Relaxed structures: Sn2Si3Ge5

The amount of P in Sn2Si3Ge5 was varied, by putting it in place of one Ge atom (next to 4 Si) in cells of 50, 20 and 10 atoms. In each cell the atoms and the lattice relaxed.

P substituting for Ge (next to 4 Si) in Sn2Si3Ge5 (Imm2), 4% P, relaxed in PBE (GPAW):
50
Lattice="-8.2371 0 5.8381 4.1228 0 11.6822 -6.1799 10.3756 -2.9221" pbc="T T T"
Ge -6.203 8.466 -1.377
Si -8.237 8.459 0.018
Ge -4.124 6.423 1.279
Si -2.057 1.917 2.94
Sn -10.298 6.277 2.919
Sn -6.161 6.31 2.93
Ge -6.165 3.971 4.199
Ge -2.052 3.97 4.228
Ge -6.189 0 4.452
Ge -2.07 0 4.474
Ge -10.303 8.467 4.471
Ge -6.182 8.498 4.494
Sn -8.225 4.086 5.835
Sn -4.118 4.099 5.841
Si -12.362 8.479 5.829
Si -8.246 8.459 5.847
Si -4.132 0 5.863
Si 0.002 0 5.859
Sn 0.018 4.066 5.852
Si -4.117 8.511 5.88
Ge -8.253 6.413 7.143
Ge -4.118 6.435 7.154
Ge -8.26 1.909 7.383
Ge -4.123 1.908 7.393
Ge -0.002 1.878 7.416
Si -6.182 1.897 8.751
Si -2.066 1.917 8.77
Si 2.063 1.865 8.802
Sn -10.318 6.303 8.773
Sn -6.188 6.288 8.76
Sn -2.045 6.289 8.757
Ge -6.181 3.953 10.04
Ge -2.073 3.963 10.065
Ge -6.172 0 10.308
Ge -2.041 0 10.294
P 2.064 0 10.305
Ge -10.291 8.497 10.33
Ge -6.147 8.465 10.304
Si -4.101 0 11.698
Si 0.047 0 11.677
Si 4.085 0 11.679
Sn -4.138 4.072 11.696
Sn -0.008 4.088 11.682
Si -8.219 8.469 11.674
Ge -8.222 6.405 12.96
Ge -4.109 6.406 12.989
Ge 0.033 1.91 13.226
Ge -4.111 1.879 13.252
Si -2.039 1.907 14.596
Ge -6.175 3.941 15.915

P substituting for Ge (next to 4 Si) in Sn2Si3Ge5 (Imm2), 10% P, relaxed in PBE (GPAW):
20
Lattice="4.1494 0 -5.7079 4.1971 0 5.7421 2.0985 -10.3259 2.871" pbc="T T T"
Ge 4.145 -1.867 -4.17
Sn 6.259 -6.242 -2.814
Si 6.247 -1.814 -2.826
Ge 6.266 -3.885 -1.529
Ge 6.244 -8.459 -1.299
Ge 2.082 0 -1.329
P 6.262 0 -1.294
Si 8.345 -8.511 0.045
Si 4.167 -8.427 0.015
Sn 4.147 -4.04 0.015
Si 4.198 0 -0.045
Sn 8.357 -4.084 0.057
Ge 4.175 -6.372 1.287
Ge 8.365 -6.441 1.342
Ge 4.2 -1.853 1.549
Sn 6.246 -6.286 2.886
Si 6.265 -1.898 2.886
Ge 6.273 -3.954 4.158
Ge 6.299 -8.473 4.42
Si 4.172 0 5.695

P substituting for Ge (next to 4 Si) in Sn2Si3Ge5 (Imm2), 20% P, relaxed in PBE (GPAW):
10
Lattice="-4.3285 0 0 0 0 -5.466 2.1642 -10.1616 -2.733" pbc="T T T"
Ge -2.164 -8.422 -6.716
Si 0 -8.422 -5.475
Sn 0 -3.985 -5.428
Ge 0 -6.354 -4.202
Ge 0 -1.74 -3.983
Sn -2.164 -6.176 -2.695
Si -2.164 -1.74 -2.742
Ge -2.164 -3.807 -1.469
P -2.164 0 -1.205
Si 0 0 -0.247
